Relaxed structures: Fe4Co

A uniaxial stress strained Fe4Co along [100]. Positive strain is tensile. The atoms and the rest of the lattice relaxed, so that the only stress is the imposed one.

Fe4Co (Fmmm), -1.5% uniaxial strain along [100], spin-polarized, relaxed in PBEsol (VASP):
{"group": "Fmmm", "cell": {"a": 2.747, "b": 3.974, "c": 19.893}, "sites": [["Co", "4b", 0, 0, 0.5], ["Fe", "8i", 0, 0, 0.0995], ["Fe", "8i", 0, 0, 0.3001]]}

Fe4Co (Fmmm), +1.5% uniaxial strain along [100], spin-polarized, relaxed in PBEsol (VASP):
{"group": "Fmmm", "cell": {"a": 2.831, "b": 3.934, "c": 19.667}, "sites": [["Co", "4b", 0, 0, 0.5], ["Fe", "8i", 0, 0, 0.0995], ["Fe", "8i", 0, 0, 0.3002]]}

Fe4Co (Fmmm), +3% uniaxial strain along [100], spin-polarized, relaxed in PBEsol (VASP):
{"group": "Fmmm", "cell": {"a": 2.873, "b": 3.915, "c": 19.56}, "sites": [["Co", "4b", 0, 0, 0.5], ["Fe", "8i", 0, 0, 0.0994], ["Fe", "8i", 0, 0, 0.3002]]}

Fe4Co (Fmmm), +3% uniaxial strain along [100], other dimensions held, spin-polarized, relaxed in PBEsol (VASP):
{"group": "Fmmm", "cell": {"a": 2.873, "b": 3.953, "c": 19.779}, "sites": [["Co", "4b", 0, 0, 0.5], ["Fe", "8i", 0, 0, 0.0993], ["Fe", "8i", 0, 0, 0.3003]]}
